Hexagonal MgPd2Zn3 from first principles

The starting structure is a calculated one from the Alexandria database (agm002375998).

How was it computed?
Our DFT code relaxed the cell in r2SCAN, with our DFT code's soft PAW datasets, plane waves to 500 eV, Gaussian smearing of 0.1 eV. A copy was also relaxed with the hybrid HSE06 (our DFT code).

Computing times, on virtual CPUs of a shared AMD EPYC server
Method | k-points | One run
r2SCAN (our DFT code) | 9×9×9 | 42 s on 1 CPU
OFR2 (VASP) | 9×9×9 | not given
r2SCAN+SOC (our DFT code) | 9×9×9 | 79 s on 1 CPU
HSE06 (our DFT code) | 7×7×7 | 45 s on 4 CPUs
HISS+SOC (our DFT code) | 7×7×7 | 74 s on 16 CPUs
One run is the wall time to compute the 6-atom cell from scratch, at fixed geometry with those k-points, plus any analysis of its bands, orbitals and charges, which differs between methods.

The plasma energy is the unscreened one, from the bands' slopes on the Fermi surface, which was sampled on a fine grid of its own, and not on the k-mesh. It is not the plasmon's energy, which is shifted by transitions between bands. Among metals that have been measured, Drude fits to optical data mostly come within 10% of such values for simple and noble metals. They are up to about 40% lower for transition metals and their compounds, and lower still for strongly correlated ones. The mean over directions is a root mean square, and can be far from the value in any one direction: here the values in the basal plane and along c differ by a factor of up to 1.5. The resistivity is only the part that phonons cause in a perfect, ordered crystal, by the Boltzmann equation with harmonic phonons and no thermal expansion. In tests, half of 74 compounds measured 1.1 to 2 times r2SCAN's value, or 1.2 to 2.1 times PBEsol's, in part from their defects. A quarter measured more, carbides often several times as much, and a few about a third less than was computed. The mean over directions is the inverse of the mean conductivity, and is near a polycrystal's value. HSE06 tends to make a metal's bands too wide and its moments too large, so a GGA is often nearer to measurement.

Where are the atoms?
The crystal is hexagonal, P6/mmm (No. 191), with a = 5.083 Å, c = 4.282 Å. Its sites are Mg 1a (0, 0, 0); Zn 3g (0, 1/2, 1/2); Pd 2c (1/3, 2/3, 0).

What does the calculation predict?
Property | r2SCAN | HSE06
Formation energy (eV/atom) | −0.455 | −0.535
Volume per atom (Å³) | 15.97 | 16.36
Resistivity from phonons at 300 K (mean over directions), in μΩ cm | 9.93 | n/a
Drude plasma energy (mean over directions), in eV | 6.49 | n/a

It has no band gap in r2SCAN. It has none in HSE06 or HISS+SOC either.

What is known of its stability?
At 0 K, r2SCAN finds no imaginary vibration in a supercell of 72 atoms, though local-orbital PBEsol in the program SIESTA finds a vibration that is very soft or unstable.